Relaxed structures: Nb3Si

A uniaxial stress strained Nb3Si along [110]. Positive strain is tensile. The atoms and the rest of the lattice relaxed, so that the only stress is the imposed one.

Nb3Si (Pm-3n), relaxed in optB86b-vdW (VASP):
{"group": "Pm-3n", "cell": {"a": 5.087}, "sites": [["Nb", "6c", 0, 0.5, 0.25], ["Si", "2a", 0, 0, 0]]}

Nb3Si (Pm-3n), relaxed in TPSS (VASP):
{"group": "Pm-3n", "cell": {"a": 5.113}, "sites": [["Nb", "6c", 0, 0.5, 0.25], ["Si", "2a", 0, 0, 0]]}

Nb3Si (Pm-3n), relaxed in MS-PBEl (VASP):
{"group": "Pm-3n", "cell": {"a": 5.089}, "sites": [["Nb", "6c", 0, 0.5, 0.25], ["Si", "2a", 0, 0, 0]]}

Nb3Si (Pm-3n), -0.5% uniaxial strain along [110], relaxed in r2SCAN (our DFT code):
{"group": "Cccm", "cell": {"a": 7.174, "b": 7.224, "c": 5.106}, "sites": [["Nb", "4b", 0, 0.5, 0.25], ["Nb", "8l", 0.1258, 0.1247, 0.5], ["Si", "4e", 0.25, 0.25, 0]]}

Nb3Si (Pm-3n), -0.5% uniaxial strain along [110], relaxed in PBEsol (our DFT code):
{"group": "Cccm", "cell": {"a": 7.121, "b": 7.172, "c": 5.066}, "sites": [["Nb", "4b", 0, 0.5, 0.25], ["Nb", "8l", 0.1255, 0.1248, 0.5], ["Si", "4e", 0.25, 0.25, 0]]}

Nb3Si (Pm-3n), -0.5% uniaxial strain along [110], relaxed in MS-PBEl (VASP):
{"group": "Cccm", "cell": {"a": 7.16, "b": 7.211, "c": 5.095}, "sites": [["Nb", "4b", 0, 0.5, 0.25], ["Nb", "8l", 0.1257, 0.1248, 0.5], ["Si", "4e", 0.25, 0.25, 0]]}

Nb3Si (Pm-3n), -0.5% uniaxial strain along [110], relaxed in LDA (SIESTA):
{"group": "Cccm", "cell": {"a": 7.088, "b": 7.139, "c": 5.042}, "sites": [["Nb", "4b", 0, 0.5, 0.25], ["Nb", "8l", 0.1253, 0.1249, 0.5], ["Si", "4e", 0.25, 0.25, 0]]}

Nb3Si (Pm-3n), +0.5% uniaxial strain along [110], relaxed in r2SCAN (our DFT code):
{"group": "Cccm", "cell": {"a": 7.196, "b": 7.246, "c": 5.092}, "sites": [["Nb", "4b", 0, 0.5, 0.25], ["Nb", "8l", 0.1252, 0.1245, 0.5], ["Si", "4e", 0.25, 0.25, 0]]}

Nb3Si (Pm-3n), +0.5% uniaxial strain along [110], relaxed in PBEsol (our DFT code):
{"group": "Cccm", "cell": {"a": 7.141, "b": 7.192, "c": 5.055}, "sites": [["Nb", "4b", 0, 0.5, 0.25], ["Nb", "8l", 0.1251, 0.1247, 0.5], ["Si", "4e", 0.25, 0.25, 0]]}

Nb3Si (Pm-3n), +0.5% uniaxial strain along [110], relaxed in MS-PBEl (VASP):
{"group": "Cccm", "cell": {"a": 7.181, "b": 7.232, "c": 5.083}, "sites": [["Nb", "4b", 0, 0.5, 0.25], ["Nb", "8l", 0.1252, 0.1245, 0.5], ["Si", "4e", 0.25, 0.25, 0]]}

Nb3Si (Pm-3n), +0.5% uniaxial strain along [110], relaxed in LDA (SIESTA):
{"group": "Cccm", "cell": {"a": 7.108, "b": 7.159, "c": 5.033}, "sites": [["Nb", "4b", 0, 0.5, 0.25], ["Nb", "8l", 0.1252, 0.1247, 0.5], ["Si", "4e", 0.25, 0.25, 0]]}

Nb3Si (Pm-3n), +1% uniaxial strain along [110], relaxed in r2SCAN (our DFT code):
{"group": "Cccm", "cell": {"a": 7.182, "b": 7.282, "c": 5.087}, "sites": [["Nb", "4b", 0, 0.5, 0.25], ["Nb", "8l", 0.1255, 0.1239, 0.5], ["Si", "4e", 0.25, 0.25, 0]]}

Nb3Si (Pm-3n), +1% uniaxial strain along [110], relaxed in PBEsol (our DFT code):
{"group": "Cccm", "cell": {"a": 7.126, "b": 7.228, "c": 5.051}, "sites": [["Nb", "4b", 0, 0.5, 0.25], ["Nb", "8l", 0.1253, 0.1243, 0.5], ["Si", "4e", 0.25, 0.25, 0]]}

Nb3Si (Pm-3n), +1% uniaxial strain along [110], relaxed in optB86b-vdW (VASP):
{"group": "Cccm", "cell": {"a": 7.16, "b": 7.266, "c": 5.079}, "sites": [["Nb", "4b", 0, 0.5, 0.25], ["Nb", "8l", 0.1258, 0.1239, 0.5], ["Si", "4e", 0.25, 0.25, 0]]}

Nb3Si (Pm-3n), +1% uniaxial strain along [110], relaxed in TPSS (VASP):
{"group": "Cccm", "cell": {"a": 7.196, "b": 7.303, "c": 5.105}, "sites": [["Nb", "4b", 0, 0.5, 0.25], ["Nb", "8l", 0.1258, 0.124, 0.5], ["Si", "4e", 0.25, 0.25, 0]]}

Nb3Si (Pm-3n), +1% uniaxial strain along [110], relaxed in MS-PBEl (VASP):
{"group": "Cccm", "cell": {"a": 7.166, "b": 7.268, "c": 5.079}, "sites": [["Nb", "4b", 0, 0.5, 0.25], ["Nb", "8l", 0.1254, 0.1242, 0.5], ["Si", "4e", 0.25, 0.25, 0]]}

Nb3Si (Pm-3n), +1% uniaxial strain along [110], relaxed in LDA (SIESTA):
{"group": "Cccm", "cell": {"a": 7.093, "b": 7.195, "c": 5.028}, "sites": [["Nb", "4b", 0, 0.5, 0.25], ["Nb", "8l", 0.1252, 0.1245, 0.5], ["Si", "4e", 0.25, 0.25, 0]]}

Nb3Si (Pm-3n), +1% uniaxial strain along [110], other dimensions held, relaxed in r2SCAN (our DFT code):
{"group": "Cccm", "cell": {"a": 7.21, "b": 7.282, "c": 5.098}, "sites": [["Nb", "4b", 0, 0.5, 0.25], ["Nb", "8l", 0.1252, 0.1239, 0.5], ["Si", "4e", 0.25, 0.25, 0]]}

Nb3Si (Pm-3n), +1% uniaxial strain along [110], other dimensions held, relaxed in PBEsol (our DFT code):
{"group": "Cccm", "cell": {"a": 7.157, "b": 7.228, "c": 5.06}, "sites": [["Nb", "4b", 0, 0.5, 0.25], ["Nb", "8l", 0.1251, 0.1244, 0.5], ["Si", "4e", 0.25, 0.25, 0]]}

Nb3Si (Pm-3n), +1% uniaxial strain along [110], other dimensions held, relaxed in MS-PBEl (VASP):
{"group": "Cccm", "cell": {"a": 7.196, "b": 7.268, "c": 5.089}, "sites": [["Nb", "4b", 0, 0.5, 0.25], ["Nb", "8l", 0.1252, 0.1243, 0.5], ["Si", "4e", 0.25, 0.25, 0]]}

Nb3Si (Pm-3n), +1% uniaxial strain along [110], other dimensions held, relaxed in HSE06 (our DFT code) (doubtful: the cells may differ in a second way, such as a distortion that only some of them made, so their differences needn't come from the stated change):
{"group": "Cccm", "cell": {"a": 7.183, "b": 7.255, "c": 5.079}, "sites": [["Nb", "4b", 0, 0.5, 0.25], ["Nb", "8l", 0.122, 0.1212, 0.5], ["Si", "4e", 0.25, 0.25, 0]]}

Nb3Si (Pm-3n), +1% uniaxial strain along [110], other dimensions held, relaxed in LDA (SIESTA):
{"group": "Cccm", "cell": {"a": 7.123, "b": 7.195, "c": 5.037}, "sites": [["Nb", "4b", 0, 0.5, 0.25], ["Nb", "8l", 0.1251, 0.1246, 0.5], ["Si", "4e", 0.25, 0.25, 0]]}
